Relaxed structures: AgCrO2

In AgCrO2, every Ag atom was replaced by Cu or Au. Each began in the structure of AgCrO2, and the atoms and the lattice relaxed within its symmetry.

AgCrO2 (R-3m), spin-polarized, relaxed in r2SCAN (VASP):
{"group": "R-3m", "cell": {"a": 2.995, "c": 18.561}, "sites": [["Ag", "3a", 0, 0, 0], ["Cr", "3b", 0, 0, 0.5], ["O", "6c", 0, 0, 0.113]]}

AgCrO2 (R-3m), spin-polarized, relaxed in PBEsol (VASP):
{"group": "R-3m", "cell": {"a": 2.968, "c": 18.442}, "sites": [["Ag", "3a", 0, 0, 0], ["Cr", "3b", 0, 0, 0.5], ["O", "6c", 0, 0, 0.1132]]}

AgCrO2 (R-3m), spin-polarized, relaxed in rSCAN (VASP):
{"group": "R-3m", "cell": {"a": 2.991, "c": 18.537}, "sites": [["Ag", "3a", 0, 0, 0], ["Cr", "3b", 0, 0, 0.5], ["O", "6c", 0, 0, 0.113]]}

CuCrO2 (R-3m), spin-polarized, not the ground state, relaxed in r2SCAN (VASP):
{"group": "R-3m", "cell": {"a": 2.986, "c": 17.064}, "sites": [["Cr", "3b", 0, 0, 0.5], ["Cu", "3a", 0, 0, 0], ["O", "6c", 0, 0, 0.1079]]}

AuCrO2 (R-3m), spin-polarized, not the ground state, relaxed in r2SCAN (VASP):
{"group": "R-3m", "cell": {"a": 3.017, "c": 18.354}, "sites": [["Au", "3a", 0, 0, 0], ["Cr", "3b", 0, 0, 0.5], ["O", "6c", 0, 0, 0.1132]]}

AuCrO2 (R-3m), spin-polarized, not the ground state, relaxed in PBEsol (VASP):
{"group": "R-3m", "cell": {"a": 2.986, "c": 18.28}, "sites": [["Au", "3a", 0, 0, 0], ["Cr", "3b", 0, 0, 0.5], ["O", "6c", 0, 0, 0.1133]]}

AuCrO2 (R-3m), spin-polarized, not the ground state, relaxed in rSCAN (VASP):
{"group": "R-3m", "cell": {"a": 3.013, "c": 18.351}, "sites": [["Au", "3a", 0, 0, 0], ["Cr", "3b", 0, 0, 0.5], ["O", "6c", 0, 0, 0.1132]]}

AuCrO2 (R-3m), held on the lattice of AgCrO2, spin-polarized, relaxed in r2SCAN (VASP):
{"group": "R-3m", "cell": {"a": 2.995, "c": 18.561}, "sites": [["Au", "3a", 0, 0, 0], ["Cr", "3b", 0, 0, 0.5], ["O", "6c", 0, 0, 0.1129]]}

AuCrO2 (R-3m), held on the lattice of AgCrO2, spin-polarized, relaxed in PBEsol (VASP):
{"group": "R-3m", "cell": {"a": 2.968, "c": 18.441}, "sites": [["Au", "3a", 0, 0, 0], ["Cr", "3b", 0, 0, 0.5], ["O", "6c", 0, 0, 0.1131]]}
